Li2Cr3SeO8 (R-3m)

This crystal was derived from Li2Cr3TeO8 (R-3m) by replacing Te by Se.

How was it computed?
We optimised the atoms and lattice with plane-wave PBEsol in VASP, keeping the symmetry. For comparison we relaxed it with the machine-learned potential PET-OMat-S.

Computing times, on virtual CPUs of a shared server
Method | k-points | One run
PBEsol (VASP) | 7×7×7 | 3.4 min on 4 CPUs
revTPSS (VASP) | 7×7×7 | 5.7 min on 8 CPUs
PET-OMat-S | n/a | under 1 s on 1 CPU
One run is the wall time to compute the 14-atom cell from scratch, at fixed geometry with those k-points, plus any analysis of its bands, orbitals and charges, which differs between methods.

PBEsol often misses the gap of magnetic compounds like this one. The spins were started parallel, and another order may lie lower.

Where are the atoms?
The crystal is trigonal (R-3m). Its primitive cell in fractional coordinates:
a, b, c = 5.908, 5.908, 5.908 Å; α, β, γ = 59.24°, 59.24°, 59.24°
Li 0.13 0.13 0.13
Li 0.87 0.87 0.87
O 0.2643 0.2643 0.2643
O 0.2608 0.7121 0.2608
O 0.2608 0.2608 0.7121
O 0.7121 0.2608 0.2608
O 0.2879 0.7392 0.7392
O 0.7392 0.7392 0.2879
O 0.7392 0.2879 0.7392
O 0.7357 0.7357 0.7357
Cr 0 0.5 0.5
Cr 0.5 0.5 0
Cr 0.5 0 0.5
Se 0.5 0.5 0.5

What does the calculation predict?
Property | Method and value
Formation energy (eV/atom) | PBEsol gives −1.803
Spin moment per atom (μB) | PBEsol gives 0.57
Volume per atom (Å³) | PBEsol gives 10.23, PET-OMat-S gives 10.82
Bulk modulus (GPa) | PET-OMat-S gives 117

It has no band gap in PBEsol, and the states at the Fermi level are mainly Cr d and O p.

What is known of its stability?
At 0 K, PET-OMat-S finds no imaginary vibration at the zone centre.